Computed properties of SbSc3S4Te2 (Cm)

SbSc3S4Te2 was derived from SbGa3S4Te2 (Cm; itself made from Ga2S2Te by substitution) by replacing Ga by Sc.

How was it computed?
The geometry is from HSE06 (VASP, 450 eV cutoff) under symmetry constraints. Values from r2SCAN (VASP) follow a separate relaxation.

Computing times, on virtual CPUs of a shared Intel Xeon server
Method | k-points | One run
HSE06 (VASP) | 2×2×2 | 7.5 min on 8 CPUs
r2SCAN (VASP) | 5×5×5 | 6.1 min on 8 CPUs
M08-HX (VASP) | 3×3×3 | 26 min on 16 CPUs
One run is the wall time to compute the 10-atom cell from scratch, at fixed geometry with those k-points, plus any analysis of its bands, orbitals and charges, which differs between methods. Semilocal runs correct the energies, forces and stresses of HSE06 (VASP) for a coarse k-mesh, and a single run's time leaves them out.

An atom moved by 0.8 Å as the cell relaxed, so its bonds may not be those that it was built with. A machine-learned potential finds that this structure, once disturbed, distorts and gains at least 14 meV per atom. Spin-orbit coupling is left out of the properties listed below, though the crystal holds Sb and Te. The formation energy's elemental references include the S8 molecule. The HSE06 k-mesh is coarse, which can put its gap about 0.05 eV off.

Where are the atoms?
{"space_group": "Cm (No. 8)", "abc_angstrom": [13.014, 7.579, 8.422], "angles": [90, 125.61, 90], "sites": [["S", "4b", 0.3931, 0.2624, 0.3937], ["S", "2a", 0.1413, 0, 0.2778], ["S", "2a", 0.1162, 0, 0.8478], ["Sc", "2a", 0.9459, 0, 0.2506], ["Sc", "4b", 0.1671, 0.2297, 0.0845], ["Sb", "2a", 0.8294, 0, 0.5208], ["Te", "2a", 0.5602, 0, 0.1929], ["Te", "2a", 0.7198, 0, 0.8868]]}

What is known of its stability?
At 0 K, the machine-learned potential PET-MAD-S 1.6 finds it unstable against strain.

What does the calculation predict?
Property | Method and value
Band gap (eV) | HSE06 gives 2.74, r2SCAN gives 2.09
Formation energy (eV/atom) | HSE06 gives −1.290, r2SCAN gives −1.311
Volume per atom (Å³) | HSE06 gives 33.77, r2SCAN gives 33.15
Harmonic-mean hole mass (m_e) | HSE06 gives 1.16, r2SCAN gives 1.27

In HSE06 the gap is indirect; the conduction edge is mainly Sc d. M08-HX typically makes a semiconductor's gap 2.1 eV too wide. The hybrid M08-HX in the program VASP disagrees on the band gap, giving 4.93 eV.